Relaxed structures: In3GaAl2Sb6

The Al and Ga atoms of In3GaAl2Sb6 were arranged in different patterns on the sites that they share. All patterns used one cell of 24 atoms with 6 of these sites, and the atoms and the lattice relaxed.

In3GaAl2Sb6 (Pm), relaxed in HSE06 (VASP):
{"group": "Pm", "cell": {"a": 7.785, "b": 4.484, "c": 10.996, "beta": 90.19}, "sites": [["Al", "1a", 0.3332, 0, 0.3334], ["Al", "1a", 0.6672, 0, 0.667], ["Ga", "1a", 0.0001, 0, 0.0002], ["In", "1b", 0.1667, 0.5, 0.667], ["In", "1b", 0.4995, 0.5, 0.9996], ["In", "1b", 0.8334, 0.5, 0.333], ["Sb", "1a", 0.322, 0, 0.0886], ["Sb", "1a", 0.6559, 0, 0.4221], ["Sb", "1a", 0.9897, 0, 0.7561], ["Sb", "1b", 0.1774, 0.5, 0.4112], ["Sb", "1b", 0.5112, 0.5, 0.7442], ["Sb", "1b", 0.8439, 0.5, 0.0776]]}

In3GaAl2Sb6 (Pm), relaxed in PBEsol (VASP):
{"group": "Pm", "cell": {"a": 7.763, "b": 4.477, "c": 10.952, "beta": 90.09}, "sites": [["Al", "1a", 0.3328, 0, 0.3334], ["Al", "1a", 0.6675, 0, 0.667], ["Ga", "1a", 0.9999, 0, 0.0002], ["In", "1b", 0.1668, 0.5, 0.6674], ["In", "1b", 0.4995, 0.5, 0.9998], ["In", "1b", 0.8334, 0.5, 0.3328], ["Sb", "1a", 0.3213, 0, 0.0881], ["Sb", "1a", 0.6561, 0, 0.4217], ["Sb", "1a", 0.9901, 0, 0.7565], ["Sb", "1b", 0.1771, 0.5, 0.4115], ["Sb", "1b", 0.5112, 0.5, 0.7442], ["Sb", "1b", 0.8445, 0.5, 0.0772]]}

In3GaAl2Sb6 (Pm), relaxed in r2SCAN (VASP):
{"group": "Pm", "cell": {"a": 7.799, "b": 4.493, "c": 11.005, "beta": 90.18}, "sites": [["Al", "1a", 0.333, 0, 0.3335], ["Al", "1a", 0.6674, 0, 0.6671], ["Ga", "1a", 0.9999, 0, 0.9999], ["In", "1b", 0.1669, 0.5, 0.6672], ["In", "1b", 0.4992, 0.5, 0.9997], ["In", "1b", 0.8335, 0.5, 0.3328], ["Sb", "1a", 0.3212, 0, 0.0886], ["Sb", "1a", 0.6559, 0, 0.4221], ["Sb", "1a", 0.9897, 0, 0.7564], ["Sb", "1b", 0.1776, 0.5, 0.4113], ["Sb", "1b", 0.5116, 0.5, 0.7441], ["Sb", "1b", 0.8443, 0.5, 0.0772]]}

In3GaAl2Sb6 (Cm), Cm order with 67% unlike pairs, relaxed in HSE06 (VASP):
{"group": "Cm", "cell": {"a": 15.573, "b": 8.967, "c": 13.451, "beta": 125.17}, "sites": [["Al", "2a", 0.4997, 0, 0.6669], ["Al", "2a", 0.4997, 0.5, 0.0004], ["Al", "2a", 0.4998, 0.5, 0.6667], ["Al", "2a", 0.5, 0, 0.3335], ["Ga", "2a", 0.4997, 0, 0.0001], ["Ga", "2a", 0.4997, 0.5, 0.3334], ["In", "4b", 0.2497, 0.2502, 0.3334], ["In", "4b", 0.2498, 0.2498, 0.6667], ["In", "4b", 0.2498, 0.25, 0.0003], ["Sb", "2a", 0.1164, 0.5, 0.2442], ["Sb", "2a", 0.1164, 0, 0.5775], ["Sb", "2a", 0.1165, 0.5, 0.9117], ["Sb", "2a", 0.1166, 0, 0.9116], ["Sb", "2a", 0.1166, 0, 0.2451], ["Sb", "2a", 0.1167, 0.5, 0.5783], ["Sb", "4b", 0.3829, 0.2495, 0.9223], ["Sb", "4b", 0.383, 0.2501, 0.589], ["Sb", "4b", 0.3831, 0.2503, 0.2558]]}

In3GaAl2Sb6 (Cm), Cm order with 67% unlike pairs, relaxed in PBEsol (VASP):
{"group": "Cm", "cell": {"a": 15.529, "b": 8.956, "c": 13.417, "beta": 125.27}, "sites": [["Al", "2a", 0, 0.5, 0.3333], ["Al", "2a", 0.4995, 0, 0.6666], ["Al", "2a", 0.4995, 0.5, 0.0001], ["Al", "2a", 0.4999, 0.5, 0.6665], ["Ga", "2a", 0.4996, 0, 0], ["Ga", "2a", 0.4996, 0.5, 0.3332], ["In", "4b", 0.2495, 0.2502, 0.3332], ["In", "4b", 0.2497, 0.2495, 0.6668], ["In", "4b", 0.2498, 0.2503, 0.0006], ["Sb", "2a", 0.1163, 0.5, 0.9119], ["Sb", "2a", 0.1163, 0, 0.5769], ["Sb", "2a", 0.1164, 0.5, 0.2437], ["Sb", "2a", 0.1165, 0, 0.2453], ["Sb", "2a", 0.117, 0, 0.9119], ["Sb", "2a", 0.1171, 0.5, 0.5786], ["Sb", "4b", 0.3828, 0.2502, 0.589], ["Sb", "4b", 0.383, 0.2489, 0.9225], ["Sb", "4b", 0.3833, 0.2509, 0.2562]]}

In3GaAl2Sb6 (Cm), Cm order with 67% unlike pairs, relaxed in r2SCAN (VASP):
{"group": "Cm", "cell": {"a": 15.599, "b": 8.986, "c": 13.468, "beta": 125.21}, "sites": [["Al", "2a", 0.4995, 0, 0.6668], ["Al", "2a", 0.4996, 0.5, 0.0001], ["Al", "2a", 0.4998, 0.5, 0.6665], ["Al", "2a", 0.5, 0, 0.3334], ["Ga", "2a", 0, 0, 0.3335], ["Ga", "2a", 0.4997, 0, 0.0004], ["In", "4b", 0.2496, 0.2502, 0.3333], ["In", "4b", 0.2497, 0.2502, 0.0005], ["In", "4b", 0.2498, 0.2496, 0.6667], ["Sb", "2a", 0.116, 0.5, 0.9116], ["Sb", "2a", 0.1162, 0, 0.5771], ["Sb", "2a", 0.1163, 0.5, 0.244], ["Sb", "2a", 0.1164, 0, 0.2449], ["Sb", "2a", 0.1166, 0, 0.9115], ["Sb", "2a", 0.1167, 0.5, 0.5783], ["Sb", "4b", 0.3831, 0.2492, 0.9225], ["Sb", "4b", 0.3831, 0.2502, 0.5891], ["Sb", "4b", 0.3835, 0.2507, 0.2561]]}

In3GaAl2Sb6 (Cm), Cm order with 50% unlike pairs, relaxed in HSE06 (VASP):
{"group": "Cm", "cell": {"a": 15.573, "b": 8.968, "c": 13.452, "beta": 125.17}, "sites": [["Al", "2a", 0.4997, 0, 0.6668], ["Al", "2a", 0.4997, 0, 0.0002], ["Al", "2a", 0.4998, 0.5, 0.6669], ["Al", "2a", 0.4998, 0, 0.3336], ["Ga", "2a", 0.4996, 0.5, 0.0003], ["Ga", "2a", 0.4999, 0.5, 0.3333], ["In", "4b", 0.2497, 0.2502, 0.3334], ["In", "4b", 0.2498, 0.2501, 0.6667], ["In", "4b", 0.2498, 0.2504, 0.0003], ["Sb", "2a", 0.1163, 0.5, 0.9113], ["Sb", "2a", 0.1164, 0.5, 0.2447], ["Sb", "2a", 0.1165, 0.5, 0.578], ["Sb", "2a", 0.1166, 0, 0.2446], ["Sb", "2a", 0.1166, 0, 0.5778], ["Sb", "2a", 0.1167, 0, 0.912], ["Sb", "4b", 0.3829, 0.2504, 0.9223], ["Sb", "4b", 0.383, 0.2501, 0.589], ["Sb", "4b", 0.3831, 0.2506, 0.2558]]}

In3GaAl2Sb6 (Cm), Cm order with 50% unlike pairs, relaxed in PBEsol (VASP):
{"group": "Cm", "cell": {"a": 15.524, "b": 8.954, "c": 13.413, "beta": 125.27}, "sites": [["Al", "2a", 0.4996, 0, 0.6664], ["Al", "2a", 0.4996, 0, 0.9999], ["Al", "2a", 0.4997, 0, 0.3332], ["Al", "2a", 0.4997, 0.5, 0.6667], ["Ga", "2a", 0, 0, 0.3331], ["Ga", "2a", 0.4994, 0.5, 0.0002], ["In", "4b", 0.2496, 0.2501, 0.3333], ["In", "4b", 0.2497, 0.2502, 0.6668], ["In", "4b", 0.2498, 0.2504, 0.0006], ["Sb", "2a", 0.1163, 0, 0.2443], ["Sb", "2a", 0.1165, 0.5, 0.9113], ["Sb", "2a", 0.1166, 0.5, 0.2447], ["Sb", "2a", 0.1167, 0, 0.9124], ["Sb", "2a", 0.1167, 0.5, 0.578], ["Sb", "2a", 0.1168, 0, 0.5774], ["Sb", "4b", 0.3828, 0.25, 0.5891], ["Sb", "4b", 0.3829, 0.2509, 0.9226], ["Sb", "4b", 0.3834, 0.2512, 0.2562]]}

In3GaAl2Sb6 (Cm), Cm order with 50% unlike pairs, relaxed in r2SCAN (VASP):
{"group": "Cm", "cell": {"a": 15.601, "b": 8.988, "c": 13.471, "beta": 125.21}, "sites": [["Al", "2a", 0.4995, 0, 0.6665], ["Al", "2a", 0.4997, 0, 0], ["Al", "2a", 0.4997, 0.5, 0.6668], ["Al", "2a", 0.4997, 0, 0.3333], ["Ga", "2a", 0.0003, 0, 0.3336], ["Ga", "2a", 0.4996, 0.5, 0.0007], ["In", "4b", 0.2497, 0.2504, 0.3333], ["In", "4b", 0.2497, 0.2505, 0.0004], ["In", "4b", 0.2497, 0.2504, 0.6667], ["Sb", "2a", 0.1161, 0.5, 0.911], ["Sb", "2a", 0.1162, 0.5, 0.2444], ["Sb", "2a", 0.1162, 0.5, 0.5777], ["Sb", "2a", 0.1164, 0, 0.9122], ["Sb", "2a", 0.1165, 0, 0.2446], ["Sb", "2a", 0.1166, 0, 0.5777], ["Sb", "4b", 0.3831, 0.2507, 0.9226], ["Sb", "4b", 0.3831, 0.2501, 0.5891], ["Sb", "4b", 0.3835, 0.251, 0.2561]]}
